Computed properties of CoNi2Al (R-3m)

This crystal was modelled from CoCu2Al (R-3m; itself made from Cu by substitution) by replacing Cu by Ni.

Method
VASP relaxed the cell in PBEsol, with PBE PAW potentials (Al, Co, Ni), a 500 eV cutoff, Gaussian smearing of 0.1 eV. That geometry also served for r2SCAN+rVV10 (our DFT code). A copy was also relaxed with the machine-learned potential PET-OMat-S.

Computing times, on virtual CPUs of a shared Intel Xeon (Granite Rapids) server
Method | k-points | One run
PBEsol (VASP) | 15×15×15 | not given
r2SCAN+rVV10 (our DFT code) | 15×15×15 | 88 s on 4 CPUs
PET-OMat-S | n/a | under 1 s on 1 CPU
One run is the wall time to compute the 4-atom cell from scratch, at fixed geometry with those k-points, plus any analysis of its bands, orbitals and charges, which differs between methods.

The density of states is a broadened average over interpolated bands, and can be 20% or more from the value at the Fermi level itself. Bulk CoNi2Al was computed with parallel spins. At its relaxed geometry under PBEsol, the lower of two antiparallel starts ends within 15 meV per magnetic atom, so the true order is left open.

Structure
data_CoNi2Al
_symmetry_space_group_name_H-M 'R-3m'
_symmetry_Int_Tables_number 166
_cell_length_a 2.566
_cell_length_b 2.566
_cell_length_c 23.584
_cell_angle_alpha 90
_cell_angle_beta 90
_cell_angle_gamma 120
loop_
_atom_site_label
_atom_site_fract_x
_atom_site_fract_y
_atom_site_fract_z
Al1 0 0 0.5
Co1 0 0 0
Ni1 0 0 0.2501

Properties
Formation energy (eV/atom): PBEsol gives −0.116, PET-OMat-S gives −0.127
Spin moment per atom (μB): PBEsol gives 0.53, r2SCAN+rVV10 gives 0.66
Volume per atom (Å³): PBEsol gives 11.20, PET-OMat-S gives 11.59
Bulk modulus (GPa): PET-OMat-S gives 168
Density of states at E_F (states/eV per atom): PBEsol gives 0.95, r2SCAN+rVV10 gives 0.81

It has no band gap in PBEsol, and the states at the Fermi level are mainly Ni d and Co d. The force field EAM disagrees on the bulk modulus, giving 110 GPa.

Stability
At 0 K, PET-OMat-S finds no imaginary vibration in a supercell of 64 atoms.